Relaxed structures: CaPd2SiP

Films of CaPd2SiP with (100) faces were cut to different thicknesses. Each has the bulk's composition, and bare surfaces. The in-plane lattice was held at the bulk's, and all atoms relaxed.

CaPd2SiP (I4mm), relaxed in PBEsol (our DFT code):
{"group": "I4mm", "cell": {"a": 4.113, "c": 9.791}, "sites": [["Ca", "2a", 0, 0, 0.9991], ["P", "2a", 0, 0, 0.3899], ["Pd", "4b", 0, 0.5, 0.251], ["Si", "2a", 0, 0, 0.6189]]}

The (100) surface of CaPd2SiP (I4mm), 4.1 Å film, relaxed in PBEsol (our DFT code):
10
Lattice="4.1133 0 0 0 9.7909 0 0 0 15.0567" pbc="T T F"
Si 2.057 8.775 6.162
Pd 0 7.644 6.316
Ca 2.057 4.56 6.603
P 2.057 1.185 6.819
Pd 0 2.216 7.076
Pd 2.057 7.112 7.981
P 0 6.08 8.238
Ca 0 9.455 8.454
Pd 2.057 2.749 8.74
Si 0 3.879 8.895

The (100) surface of CaPd2SiP (I4mm), 6.2 Å film, relaxed in PBEsol (our DFT code):
15
Lattice="4.1133 0 0 0 9.7909 0 0 0 17.1134" pbc="T T F"
P 2.057 1.113 6.337
Si 2.057 8.647 6.359
Ca 2.057 4.884 6.572
Pd 0 2.239 6.697
Pd 0 7.494 6.719
Ca 0 0.011 8.557
Pd 2.057 2.502 8.557
Si 0 3.704 8.557
P 0 5.985 8.557
Pd 2.057 7.288 8.557
Pd 0 2.239 10.416
Pd 0 7.494 10.394
Ca 2.057 4.884 10.542
P 2.057 1.113 10.776
Si 2.057 8.647 10.755

The (100) surface of CaPd2SiP (I4mm), 6.2 Å film, relaxed in r2SCAN (VASP):
15
Lattice="4.1418 0 0 0 9.889 0 0 0 17.1134" pbc="T T F"
P 2.071 1.088 6.32
Si 2.071 8.737 6.35
Ca 2.071 4.948 6.559
Pd 0 2.253 6.698
Pd 0 7.578 6.719
Ca 0 0.017 8.557
Pd 2.071 2.573 8.557
Si 0 3.745 8.557
P 0 6.021 8.557
Pd 2.071 7.365 8.557
Pd 0 2.253 10.415
Pd 0 7.578 10.395
Ca 2.071 4.948 10.555
P 2.071 1.088 10.793
Si 2.071 8.737 10.764

The (100) surface of CaPd2SiP (I4mm), 8.2 Å film, relaxed in PBEsol (our DFT code):
20
Lattice="4.1133 0 0 0 9.7909 0 0 0 19.1702" pbc="T T F"
P 2.057 1.148 6.397
Si 2.057 8.663 6.386
Ca 2.057 4.859 6.575
Pd 0 2.259 6.7
Pd 0 7.507 6.692
Ca 0 0.002 8.547
P 0 5.97 8.502
Pd 2.057 2.442 8.583
Si 0 3.706 8.568
Pd 2.057 7.308 8.559
Pd 0 2.413 10.611
Ca 2.057 4.897 10.623
Pd 0 7.337 10.587
Si 2.057 8.601 10.602
P 2.057 1.074 10.669
Pd 2.057 2.612 12.478
Pd 2.057 7.155 12.471
Ca 0 9.755 12.595
Si 0 3.767 12.784
P 0 6.043 12.773

The (100) surface of CaPd2SiP (I4mm), 8.2 Å film, relaxed in r2SCAN (VASP):
20
Lattice="4.1418 0 0 0 9.889 0 0 0 19.1702" pbc="T T F"
P 2.071 1.117 6.381
Si 2.071 8.75 6.368
Ca 2.071 4.925 6.559
Pd 0 2.266 6.692
Pd 0 7.591 6.693
Ca 0 0.007 8.545
P 0 6.004 8.496
Pd 2.071 2.499 8.568
Si 0 3.748 8.55
Pd 2.071 7.395 8.567
Pd 0 2.451 10.603
Ca 2.071 4.952 10.626
Pd 0 7.444 10.602
Si 2.071 8.692 10.62
P 2.071 1.06 10.674
Pd 2.071 2.647 12.477
Pd 2.071 7.211 12.478
Ca 0 9.869 12.611
Si 0 3.806 12.802
P 0 6.061 12.789
